Crystal record: ZrNbW2N2 (Amm2)

This crystal was modelled from ZrTiW2N2 (Amm2; itself made from Ti2N by substitution) by replacing Ti by Nb.

The DFT code relaxed the cell in r2SCAN, with the DFT code's soft PAW datasets, plane waves to 500 eV, Gaussian smearing of 0.1 eV. A copy was also relaxed with the hybrid HSE06.

Computing times, on virtual CPUs of a shared AMD EPYC server
Method | k-points | One run
r2SCAN | 13×8×8 | 81 s on 1 CPU
r2SCAN+SOC | 13×8×8 | 2.1 min on 2 CPUs
HSE06 | 11×7×7 | 64 s on 4 CPUs
One run is the wall time to compute the 6-atom cell from scratch, at fixed geometry with those k-points, plus any analysis of its bands, orbitals and charges, which differs between methods.

The plasma energy is the unscreened one, from the bands' slopes on the Fermi surface, which was sampled on a fine grid of its own, and not on the k-mesh. It is not the plasmon's energy, which is shifted by transitions between bands. Among metals that have been measured, Drude fits to optical data mostly come within 10% of such values for simple and noble metals. They are up to about 40% lower for transition metals and their compounds, and lower still for strongly correlated ones. The mean over directions is a root mean square. Spin-orbit coupling can matter with W: in tests on metals with 5d elements, it lowered the plasma energy by 5% typically and 17% at most. The product ρλ of resistivity and mean free path follows from the Fermi surface alone, which was sampled on a fine grid of its own, and not on the k-mesh. It assumes one mean free path λ for all electrons, and gives neither ρ nor λ by itself. The smaller it is, the less resistivity a thin film's or wire's surfaces add. As a guide to real films it is rough: among metals that have been measured, fits to resistivity against thickness match it for some, and are larger for most, at times tenfold. The mean over directions is a harmonic one. Spin-orbit coupling can matter with W: in tests on W and Pt, it raised ρλ by 10 to 25%. HSE06 tends to make a metal's bands too wide and its moments too large, so a GGA is often nearer to measurement.

The crystal is orthorhombic (Amm2). Its primitive cell in fractional coordinates:
a, b, c = 3.037, 5.181, 5.181 Å; α, β, γ = 84.78°, 90°, 90°
N 0.5 0.4932 0.4932
N 0 0.0101 0.0101
Nb 0 0.283 0.283
Zr 0 0.7181 0.7181
W 0.5 0.7852 0.2103
W 0.5 0.2103 0.7852

Method | Formation energy (eV/atom) | Volume per atom (Å³) | Drude plasma energy (mean over directions), in eV | Resistivity times mean free path, ρλ (mean over directions), in 10⁻¹⁶ Ω m²
r2SCAN | −0.608 | 13.53 | 3.90 | 11.9
HSE06 | −0.558 | 13.32 | n/a | n/a

It has no band gap in r2SCAN. It has none in HSE06 either.

At 0 K, PBEsol in a DFT program finds it unstable, with imaginary vibration at the zone centre (down to 37i cm⁻¹).